Cubic Pb2FeNbO6 from first principles

The starting structure is Materials Project mp-1220306.

Method
VASP relaxed the atoms and the lattice in PBE+U, with PBE PAW potentials (O, Fe_pv, Nb_pv, Pb_d), a 520 eV cutoff, Gaussian smearing of 0.05 eV, U = 5.3 eV on Fe d and 5×5×5 k-points along the computed cell's own vectors. r2SCAN was run once at that geometry, with no U, from the same starting spins. The spins are collinear and spin–orbit coupling is left out, so no moment has an orbital part. An atom's moment is the part within a sphere round it, so the atoms' moments needn't add up to the cell's. In a test, such moments on V to Ni lay typically 0.2 to 0.4 μB from measured ordered moments. In a test, a search of spin orders like the one below ended with antiparallel spins for three in four known antiferromagnets, and with parallel ones for seven in eight ferromagnets.

Computing times, on virtual CPUs of a shared server
Method | k-points | Work | Runs | Total CPU time
PBE+U (VASP) | 5×5×5 | 1 cell of 20 atoms, relaxed | 9 | 1.8 h
r2SCAN (VASP) | 5×5×5 | 1 cell of 20 atoms, fixed geometry | 1 | 55 min
A total includes any relaxation, mostly from another method's geometry, and further runs for band edges, spin states, other properties or references, whose cells and meshes can differ.

A machine-learned potential finds that the relaxed structure, once disturbed, distorts and gains about 9 meV per atom or more. The PBE+U formation energy is against the pure elements, each relaxed by the same method but with no U on Fe. It includes the fitted corrections of Wang et al. (2021) that the Materials Project uses: −0.687 eV for each O and −2.256 eV for each Fe. In a test on known compounds, such values lay typically 0.05 eV per atom from measured enthalpies, and over 0.18 in one case of ten. It doesn't show whether the crystal is stable against other compounds.

Structure
The crystal is cubic (Fm-3m). Its 20-atom cell in extended XYZ format, in Å:
20
Lattice="0 4.0465 4.0465 4.0465 0 4.0465 8.0931 4.0465 -4.0465" pbc="T T T"
O 6.078 4.047 4.047
O 2.015 4.047 4.047
O 4.047 2.015 4.047
O 4.047 2.031 0
O 4.047 4.047 2.015
O 4.047 4.047 6.078
O 10.124 4.047 0
O 6.062 4.047 0
O 8.093 6.062 4.047
O 8.093 6.078 0
O 8.093 4.047 -2.031
O 8.093 4.047 2.031
Fe 4.047 4.047 4.047
Fe 8.093 4.047 0
Nb 0 0 0
Nb 4.047 4.047 0
Pb 2.023 2.023 2.023
Pb 6.07 2.023 2.023
Pb 6.07 6.07 2.023
Pb 10.116 6.07 2.023

Spin moments in μB, in the same order of atoms:
PBE+U: 0.07 0.07 0.07 0.07 0.07 0.07 −0.07 −0.07 −0.07 −0.07 −0.07 −0.07 4.31 −4.31 0.00 0.00 0.00 0.00 0.00 0.00
r2SCAN: 0.09 0.09 0.09 0.09 0.09 0.09 −0.09 −0.09 −0.09 −0.09 −0.09 −0.09 4.13 −4.13 0.00 0.00 0.00 0.00 0.00 0.00

Results
Net spin moment of the 20-atom cell: PBE+U gives 0.00 μB, r2SCAN gives 0.00 μB
Formation energy: PBE+U gives −2.084 eV/atom
Volume: PBE+U gives 13.25 Å³ per atom

In PBE+U the state given has antiparallel spins that cancel, and a gap at the computed k-points. Its spins started with sizes of 5 μB on Fe. The cell was doubled to hold this order. The crystal was first relaxed from a start with parallel spins, and two other patterns of signs were then tried at that geometry. The lower lay 24 meV per atom of Fe below the first state, so it was relaxed in its turn and is the one given. The first had parallel spins, with a net moment of 10.00 μB for this cell. An order that wasn't tried may lie lower. The relaxation kept the symmetry of the atoms and their starting spins. Any distortions of under 0.02 Å were then averaged out.